Crystal record: Ba2CoO3 (C2/c)

The starting structure is that of Ba2ZnO3 (C2/c), with Zn replaced by Co.

Method
VASP relaxed the atoms and the lattice in PBE+U, with PBE PAW potentials (O, Co, Ba_sv_GW), a 520 eV cutoff, Gaussian smearing of 0.05 eV, U = 3.32 eV on Co d and 4×4×2 k-points along the computed cell's own vectors. r2SCAN was run once at that geometry, with no U, from the same starting spins. The spins are collinear and spin–orbit coupling is left out, so no moment has an orbital part. An atom's moment is the part within a sphere round it, so the atoms' moments needn't add up to the cell's. In a test, such moments on V to Ni lay typically 0.2 to 0.4 μB from measured ordered moments. In a test, a search of spin orders like the one below ended with antiparallel spins for three in four known antiferromagnets, and with parallel ones for seven in eight ferromagnets.

Computing times, on virtual CPUs of a shared Intel Xeon server
Method | k-points | Work | Runs | Total CPU time
PBE+U (VASP) | 4×4×2 | 1 cell of 24 atoms, relaxed | 6 | 9.9 h
r2SCAN (VASP) | 4×4×2 | 1 cell of 24 atoms, fixed geometry | 1 | 1.7 h
A total includes any relaxation, mostly from another method's geometry, and further runs for band edges, spin states, other properties or references, whose cells and meshes can differ.

The PBE+U formation energy is against the pure elements, each relaxed by the same method but with no U on Co. It includes the fitted corrections of Wang et al. (2021) that the Materials Project uses: −0.687 eV for each O and −1.638 eV for each Co. In a test on known compounds, such values lay typically 0.05 eV per atom from measured enthalpies, and over 0.18 in one case of ten. It doesn't show whether the crystal is stable against other compounds.

Results
Net spin moment of the 24-atom cell: PBE+U gives 0.00 μB, r2SCAN gives 0.00 μB
Formation energy: PBE+U gives −2.424 eV/atom
Volume: PBE+U gives 17.71 Å³ per atom

In PBE+U the state given has antiparallel spins that cancel, and a gap at the computed k-points. Its spins started with sizes of 4 μB on Co. The crystal was first relaxed from a start with parallel spins, and two other patterns of signs were then tried at that geometry. The lower lay 44 meV per atom of Co below the first state, so it was relaxed in its turn and is the one given. The first had parallel spins, with a net moment of 12.00 μB for this cell. An order that wasn't tried may lie lower. The relaxation kept the symmetry of the atoms and their starting spins. Any distortions of under 0.02 Å were then averaged out.

Structure
The crystal is monoclinic (C2/c). Its 24-atom cell in JSON:
{"lattice_angstrom": [[2.9311, -5.7641, -0.0026], [2.9311, 5.7641, -0.0026], [-0.7369, 0.0, 12.5788]], "species": ["O", "O", "O", "O", "O", "O", "O", "O", "O", "O", "O", "O", "Co", "Co", "Co", "Co", "Ba", "Ba", "Ba", "Ba", "Ba", "Ba", "Ba", "Ba"], "fractional": [[0.6733, 0.8692, 0.9645], [0.1308, 0.3267, 0.5355], [0.3267, 0.1308, 0.0355], [0.8692, 0.6733, 0.4645], [0.0079, 0.9921, 0.75], [0.9921, 0.0079, 0.25], [0.4061, 0.5939, 0.75], [0.512, 0.8543, 0.3677], [0.8543, 0.512, 0.8677], [0.488, 0.1457, 0.6323], [0.1457, 0.488, 0.1323], [0.5939, 0.4061, 0.25], [0.2738, 0.268, 0.6649], [0.7262, 0.732, 0.3351], [0.732, 0.7262, 0.8351], [0.268, 0.2738, 0.1649], [0.5596, 0.9705, 0.1514], [0.9705, 0.5596, 0.6514], [0.4404, 0.0295, 0.8486], [0.0295, 0.4404, 0.3486], [0.1354, 0.3421, 0.9262], [0.6579, 0.8646, 0.5738], [0.8646, 0.6579, 0.0738], [0.3421, 0.1354, 0.4262]]}

Spin moments in μB, in the same order of atoms:
PBE+U: −0.05 0.05 0.05 −0.05 0.00 0.00 0.00 −0.05 −0.05 0.05 0.05 0.00 2.57 −2.57 −2.57 2.57 0.00 0.00 0.00 0.00 0.00 0.00 0.00 0.00
r2SCAN: −0.07 0.07 0.07 −0.07 0.00 0.00 0.00 −0.07 −0.07 0.07 0.07 0.00 2.48 −2.48 −2.48 2.48 0.00 0.00 0.00 0.00 0.00 0.00 0.00 0.00